Relaxed structures: C8H4As2

Hydrostatic pressure was applied to C8H4As2. The atoms and the lattice relaxed at each pressure.

C8H4As2 (P21/c), relaxed in rVV10:
{"group": "P2_1/c", "cell": {"a": 4.611, "b": 9.676, "c": 10.235, "beta": 115.32}, "sites": [["As", "4e", 0.1109, 0.0518, 0.9022], ["C", "4e", 0.0309, 0.141, 0.4662], ["C", "4e", 0.065, 0.2236, 0.9332], ["C", "4e", 0.2598, 0.5651, 0.1134], ["C", "4e", 0.289, 0.0702, 0.5808], ["H", "4e", 0.4587, 0.6173, 0.2002], ["H", "4e", 0.4888, 0.6264, 0.8583]]}

C8H4As2 (P21/c), relaxed in r2SCAN+D3(BJ):
{"group": "P2_1/c", "cell": {"a": 4.656, "b": 9.58, "c": 10.247, "beta": 115.18}, "sites": [["As", "4e", 0.1012, 0.05, 0.9051], ["C", "4e", 0.0277, 0.142, 0.4672], ["C", "4e", 0.0585, 0.222, 0.9354], ["C", "4e", 0.2591, 0.5655, 0.1105], ["C", "4e", 0.2853, 0.0704, 0.579], ["H", "4e", 0.4565, 0.6183, 0.1951], ["H", "4e", 0.4961, 0.627, 0.8621]]}

C8H4As2 (P21/c), relaxed in HSE06+D3(BJ):
{"group": "P2_1/c", "cell": {"a": 4.657, "b": 9.469, "c": 10.111, "beta": 115.44}, "sites": [["As", "4e", 0.1005, 0.0444, 0.9071], ["C", "4e", 0.0272, 0.1439, 0.4675], ["C", "4e", 0.0566, 0.2197, 0.9371], ["C", "4e", 0.2608, 0.5659, 0.1124], ["C", "4e", 0.2863, 0.0708, 0.5813], ["H", "4e", 0.4589, 0.6196, 0.198], ["H", "4e", 0.4949, 0.628, 0.8584]]}

C8H4As2 (P21/c), at 1.5 GPa, relaxed in rVV10:
{"group": "P2_1/c", "cell": {"a": 4.206, "b": 9.455, "c": 10.108, "beta": 113.51}, "sites": [["As", "4e", 0.115, 0.0418, 0.8998], ["C", "4e", 0.0268, 0.1438, 0.4627], ["C", "4e", 0.0596, 0.2192, 0.9257], ["C", "4e", 0.2712, 0.5596, 0.12], ["C", "4e", 0.297, 0.0781, 0.5842], ["H", "4e", 0.4765, 0.6412, 0.8524], ["H", "4e", 0.4786, 0.608, 0.2121]]}

C8H4As2 (P21/c), at 1.5 GPa, relaxed in HSE06+D3(BJ) (doubtful: it relaxed to a cell whose proportions differ from the given one's by over 8%):
{"group": "P2_1/c", "cell": {"a": 4.436, "b": 9.284, "c": 9.699, "beta": 114.9}, "sites": [["As", "4e", 0.1031, 0.0369, 0.9011], ["C", "4e", 0.0259, 0.1456, 0.4629], ["C", "4e", 0.0573, 0.2167, 0.9281], ["C", "4e", 0.273, 0.5649, 0.1178], ["C", "4e", 0.297, 0.0736, 0.5822], ["H", "4e", 0.4767, 0.6336, 0.8571], ["H", "4e", 0.4802, 0.6182, 0.2072]]}

C8H4As2 (P21/c), at 3 GPa, relaxed in rVV10:
{"group": "P2_1/c", "cell": {"a": 4.143, "b": 9.106, "c": 9.898, "beta": 113.39}, "sites": [["As", "4e", 0.1152, 0.0267, 0.8956], ["C", "4e", 0.025, 0.1471, 0.4558], ["C", "4e", 0.0585, 0.2135, 0.9124], ["C", "4e", 0.2793, 0.5585, 0.1228], ["C", "4e", 0.3031, 0.0825, 0.5807], ["H", "4e", 0.4644, 0.6484, 0.8593], ["H", "4e", 0.4941, 0.6077, 0.2157]]}

C8H4As2 (P21/c), at 3 GPa, relaxed in r2SCAN+D3(BJ):
{"group": "P2_1/c", "cell": {"a": 4.045, "b": 9.187, "c": 9.9, "beta": 112.94}, "sites": [["As", "4e", 0.1176, 0.0335, 0.9002], ["C", "4e", 0.0265, 0.1458, 0.4597], ["C", "4e", 0.0608, 0.2155, 0.9204], ["C", "4e", 0.279, 0.5587, 0.1222], ["C", "4e", 0.3041, 0.0811, 0.5837], ["H", "4e", 0.4629, 0.6461, 0.8546], ["H", "4e", 0.4918, 0.608, 0.2148]]}

C8H4As2 (P21/c), at 3 GPa, relaxed in HSE06+D3(BJ):
{"group": "P2_1/c", "cell": {"a": 4.126, "b": 9.094, "c": 9.691, "beta": 113.46}, "sites": [["As", "4e", 0.1135, 0.0291, 0.9001], ["C", "4e", 0.0247, 0.1472, 0.4586], ["C", "4e", 0.0571, 0.2137, 0.9198], ["C", "4e", 0.281, 0.5599, 0.1233], ["C", "4e", 0.304, 0.0803, 0.5839], ["H", "4e", 0.4644, 0.6456, 0.8543], ["H", "4e", 0.4947, 0.6102, 0.2167]]}

C8H4As2 (P21/c), at 4.5 GPa, relaxed in rVV10:
{"group": "P2_1/c", "cell": {"a": 4.028, "b": 8.837, "c": 9.841, "beta": 112.69}, "sites": [["As", "4e", 0.1177, 0.515, 0.3942], ["C", "4e", 0.0237, 0.6498, 0.9515], ["C", "4e", 0.0562, 0.7089, 0.4023], ["C", "4e", 0.2823, 0.0558, 0.6251], ["C", "4e", 0.3051, 0.5881, 0.0793], ["H", "4e", 0.4597, 0.1578, 0.3621], ["H", "4e", 0.4986, 0.6043, 0.7812]]}

C8H4As2 (P21/c), at 4.5 GPa, relaxed in r2SCAN+D3(BJ):
{"group": "P2_1/c", "cell": {"a": 3.935, "b": 8.93, "c": 9.819, "beta": 112.4}, "sites": [["As", "4e", 0.1202, 0.5224, 0.398], ["C", "4e", 0.0249, 0.6484, 0.955], ["C", "4e", 0.0589, 0.7113, 0.4101], ["C", "4e", 0.2834, 0.0561, 0.6248], ["C", "4e", 0.3073, 0.5864, 0.0823], ["H", "4e", 0.4564, 0.155, 0.3574], ["H", "4e", 0.4989, 0.6048, 0.7815]]}

C8H4As2 (P21/c), at 4.5 GPa, relaxed in HSE06+D3(BJ):
{"group": "P2_1/c", "cell": {"a": 3.988, "b": 8.889, "c": 9.618, "beta": 112.72}, "sites": [["As", "4e", 0.117, 0.0201, 0.8982], ["C", "4e", 0.0235, 0.1493, 0.4548], ["C", "4e", 0.056, 0.2103, 0.9113], ["C", "4e", 0.2859, 0.5575, 0.1256], ["C", "4e", 0.308, 0.0851, 0.5831], ["H", "4e", 0.4571, 0.6535, 0.8558], ["H", "4e", 0.4959, 0.1071, 0.2798]]}
